Relaxed structures: VNbC2

One point defect at a time was put into VNbC2: V vacancy; Nb-on-V antisite; Nb vacancy. The perfect cell has 36 atoms. Its lattice was held, and the atoms relaxed.

A neutral V vacancy in VNbC2 (P-6m2), 36-atom cell, relaxed in PBEsol:
{"group": "R3m", "cell": {"a": 8.797, "c": 16.47}, "sites": [["C", "9b", 0.0819, 0.5409, 0.5263], ["C", "9b", 0.083, 0.5415, 0.3647], ["C", "9b", 0.1093, 0.2186, 0.5234], ["C", "9b", 0.1095, 0.2189, 0.1859], ["C", "9b", 0.1097, 0.2194, 0.3693], ["C", "9b", 0.1097, 0.2194, 0.0311], ["Nb", "3a", 0, 0, 0.2795], ["Nb", "3a", 0, 0, 0.6178], ["Nb", "3a", 0, 0, 0.9378], ["Nb", "18c", 0.005, 0.3357, 0.2773], ["V", "3a", 0, 0, 0.1087], ["V", "3a", 0, 0, 0.4479], ["V", "18c", 0.0074, 0.3351, 0.7774]]}

A neutral Nb-on-V antisite in VNbC2 (P-6m2), 36-atom cell, spin-polarized, relaxed in PBEsol:
{"group": "R3m", "cell": {"a": 8.797, "c": 16.47}, "sites": [["C", "9b", 0.1047, 0.5523, 0.3642], ["C", "9b", 0.1049, 0.5525, 0.525], ["C", "9b", 0.1099, 0.5549, 0.1872], ["C", "9b", 0.1101, 0.5551, 0.7007], ["C", "9b", 0.1107, 0.2214, 0.3672], ["C", "9b", 0.1108, 0.2216, 0.1889], ["Nb", "3a", 0, 0, 0.2776], ["Nb", "3a", 0, 0, 0.6065], ["Nb", "3a", 0, 0, 0.7776], ["Nb", "3a", 0, 0, 0.9489], ["Nb", "18c", 0.0001, 0.334, 0.9445], ["V", "3a", 0, 0, 0.1129], ["V", "3a", 0, 0, 0.4427], ["V", "18c", 0.0008, 0.3371, 0.7779]]}

A neutral Nb vacancy in VNbC2 (P-6m2), 36-atom cell, relaxed in PBEsol:
{"group": "R3m", "cell": {"a": 8.797, "c": 16.47}, "sites": [["C", "9b", 0.0953, 0.5477, 0.1842], ["C", "9b", 0.0975, 0.5487, 0.3709], ["C", "9b", 0.1042, 0.5521, 0.5221], ["C", "9b", 0.1084, 0.5542, 0.6968], ["C", "9b", 0.1091, 0.2182, 0.1904], ["C", "9b", 0.111, 0.2219, 0.3685], ["Nb", "3a", 0, 0, 0.2836], ["Nb", "3a", 0, 0, 0.9401], ["Nb", "18c", 0.004, 0.342, 0.2777], ["V", "3a", 0, 0, 0.113], ["V", "3a", 0, 0, 0.4591], ["V", "3a", 0, 0, 0.7622], ["V", "18c", 0.0019, 0.3374, 0.7777]]}
